Relaxed structures: LiLa4Ti3O12

One point defect at a time was put into LiLa4Ti3O12: La-on-Ti antisite (site 1 of 3); La-on-Ti antisite (site 2 of 3). The perfect cell has 40 atoms. Its lattice was held, and the atoms relaxed.

LiLa4Ti3O12 (P-1), spin-polarized, relaxed in r2SCAN:
{"group": "P-1", "cell": {"a": 5.56, "b": 5.58, "c": 7.864, "alpha": 90.12, "beta": 90.08, "gamma": 90.29}, "sites": [["La", "2i", 0.0085, 0.4568, 0.2376], ["La", "2i", 0.495, 0.9692, 0.2393], ["Li", "1a", 0, 0, 0], ["O", "2i", 0.0796, 0.9817, 0.7373], ["O", "2i", 0.2205, 0.6977, 0.0378], ["O", "2i", 0.2208, 0.7182, 0.456], ["O", "2i", 0.2806, 0.2226, 0.4579], ["O", "2i", 0.3011, 0.218, 0.0371], ["O", "2i", 0.4261, 0.4887, 0.7496], ["Ti", "1b", 0, 0, 0.5], ["Ti", "1e", 0.5, 0.5, 0], ["Ti", "1h", 0.5, 0.5, 0.5]]}

LiLa4Ti3O12 (P-1), spin-polarized, relaxed in PBEsol (doubtful):
{"group": "P-1", "cell": {"a": 5.51, "b": 5.566, "c": 7.791, "alpha": 90.34, "beta": 90.11, "gamma": 90.26}, "sites": [["La", "2i", 0.0093, 0.453, 0.2382], ["La", "2i", 0.4946, 0.9672, 0.2398], ["Li", "1a", 0, 0, 0], ["O", "2i", 0.0792, 0.9807, 0.7392], ["O", "2i", 0.217, 0.6955, 0.0386], ["O", "2i", 0.2227, 0.7193, 0.4559], ["O", "2i", 0.2799, 0.2228, 0.4587], ["O", "2i", 0.3033, 0.2151, 0.0373], ["O", "2i", 0.4263, 0.4884, 0.7484], ["Ti", "1b", 0, 0, 0.5], ["Ti", "1e", 0.5, 0.5, 0], ["Ti", "1h", 0.5, 0.5, 0.5]]}

A neutral La-on-Ti antisite (site 1 of 3) in LiLa4Ti3O12 (P-1), 40-atom cell, spin-polarized, relaxed in r2SCAN:
{"group": "P-1", "cell": {"a": 7.857, "b": 7.897, "c": 9.625, "alpha": 114.16, "beta": 113.87, "gamma": 90.21}, "sites": [["La", "1h", 0.5, 0.5, 0.5], ["La", "2i", 0.1229, 0.0845, 0.2277], ["La", "2i", 0.1314, 0.5922, 0.2313], ["La", "2i", 0.3557, 0.3824, 0.7628], ["La", "2i", 0.3621, 0.9146, 0.7705], ["Li", "2i", 0.2542, 0.2579, 0.0036], ["O", "2i", 0.0077, 0.2334, 0.038], ["O", "2i", 0.0314, 0.7323, 0.4654], ["O", "2i", 0.0989, 0.0839, 0.7414], ["O", "2i", 0.1861, 0.6493, 0.7486], ["O", "2i", 0.1874, 0.4109, 0.43], ["O", "2i", 0.1896, 0.4906, 0.9522], ["O", "2i", 0.2626, 0.0611, 0.526], ["O", "2i", 0.2967, 0.0055, 0.0335], ["O", "2i", 0.3334, 0.8347, 0.2479], ["O", "2i", 0.4026, 0.4468, 0.2296], ["O", "2i", 0.4847, 0.8105, 0.5668], ["O", "2i", 0.49, 0.2616, 0.9603], ["Ti", "1b", 0, 0, 0.5], ["Ti", "1f", 0.5, 0, 0.5], ["Ti", "1g", 0, 0.5, 0.5], ["Ti", "2i", 0.252, 0.7469, 0.9968]]}

A neutral La-on-Ti antisite (site 1 of 3) in LiLa4Ti3O12 (P-1), 40-atom cell, spin-polarized, relaxed in PBEsol:
{"group": "P-1", "cell": {"a": 7.814, "b": 7.85, "c": 9.534, "alpha": 114.19, "beta": 113.65, "gamma": 90.57}, "sites": [["La", "1h", 0.5, 0.5, 0.5], ["La", "2i", 0.1245, 0.0828, 0.2279], ["La", "2i", 0.1341, 0.5903, 0.232], ["La", "2i", 0.352, 0.3824, 0.7631], ["La", "2i", 0.3602, 0.9166, 0.7703], ["Li", "2i", 0.2539, 0.2572, 0.0042], ["O", "2i", 0.0091, 0.2315, 0.0395], ["O", "2i", 0.0307, 0.7325, 0.4655], ["O", "2i", 0.1001, 0.0858, 0.7432], ["O", "2i", 0.1859, 0.4901, 0.9523], ["O", "2i", 0.1865, 0.4103, 0.427], ["O", "2i", 0.1872, 0.6486, 0.7479], ["O", "2i", 0.2624, 0.0622, 0.5253], ["O", "2i", 0.3002, 0.0076, 0.0353], ["O", "2i", 0.3332, 0.8365, 0.2484], ["O", "2i", 0.4039, 0.4503, 0.2299], ["O", "2i", 0.4794, 0.8086, 0.5649], ["O", "2i", 0.4898, 0.2639, 0.961], ["Ti", "1b", 0, 0, 0.5], ["Ti", "1f", 0.5, 0, 0.5], ["Ti", "1g", 0, 0.5, 0.5], ["Ti", "2i", 0.2521, 0.7472, 0.9969]]}

A neutral La-on-Ti antisite (site 2 of 3) in LiLa4Ti3O12 (P-1), 40-atom cell, spin-polarized, relaxed in r2SCAN:
{"group": "P-1", "cell": {"a": 7.857, "b": 7.897, "c": 9.625, "alpha": 114.16, "beta": 113.87, "gamma": 90.21}, "sites": [["La", "1d", 0.5, 0, 0], ["La", "2i", 0.1023, 0.6495, 0.756], ["La", "2i", 0.1054, 0.1433, 0.755], ["La", "2i", 0.3772, 0.8327, 0.2363], ["La", "2i", 0.3872, 0.3665, 0.2435], ["Li", "1a", 0, 0, 0], ["Li", "1e", 0.5, 0.5, 0], ["O", "2i", 0.0199, 0.789, 0.5355], ["O", "2i", 0.0643, 0.7499, 0.0305], ["O", "2i", 0.0907, 0.5956, 0.2493], ["O", "2i", 0.1796, 0.183, 0.2699], ["O", "2i", 0.1926, 0.012, 0.934], ["O", "2i", 0.2458, 0.9714, 0.4469], ["O", "2i", 0.2485, 0.5236, 0.541], ["O", "2i", 0.2525, 0.4631, 0.0319], ["O", "2i", 0.34, 0.3073, 0.7328], ["O", "2i", 0.4133, 0.6981, 0.9416], ["O", "2i", 0.4238, 0.901, 0.7178], ["O", "2i", 0.4714, 0.6963, 0.4441], ["Ti", "1c", 0, 0.5, 0], ["Ti", "2i", 0.2497, 0.7489, 0.4975], ["Ti", "2i", 0.2516, 0.2489, 0.5009]]}

A neutral La-on-Ti antisite (site 2 of 3) in LiLa4Ti3O12 (P-1), 40-atom cell, spin-polarized, relaxed in PBEsol:
{"group": "P-1", "cell": {"a": 7.814, "b": 7.85, "c": 9.534, "alpha": 114.19, "beta": 113.65, "gamma": 90.57}, "sites": [["La", "1d", 0.5, 0, 0], ["La", "2i", 0.0995, 0.6515, 0.7554], ["La", "2i", 0.1033, 0.1446, 0.7544], ["La", "2i", 0.3781, 0.8297, 0.2365], ["La", "2i", 0.3901, 0.3653, 0.2433], ["Li", "1a", 0, 0, 0], ["Li", "1e", 0.5, 0.5, 0], ["O", "2i", 0.0203, 0.7912, 0.5364], ["O", "2i", 0.0653, 0.7516, 0.0314], ["O", "2i", 0.0906, 0.596, 0.2496], ["O", "2i", 0.1789, 0.1836, 0.2686], ["O", "2i", 0.1924, 0.0117, 0.9322], ["O", "2i", 0.247, 0.5242, 0.5424], ["O", "2i", 0.2476, 0.9716, 0.4472], ["O", "2i", 0.2535, 0.4632, 0.0323], ["O", "2i", 0.3405, 0.3076, 0.7345], ["O", "2i", 0.4112, 0.6973, 0.9397], ["O", "2i", 0.4282, 0.9018, 0.7186], ["O", "2i", 0.4715, 0.6937, 0.4436], ["Ti", "1c", 0, 0.5, 0], ["Ti", "2i", 0.2496, 0.7488, 0.4982], ["Ti", "2i", 0.2519, 0.2487, 0.5009]]}
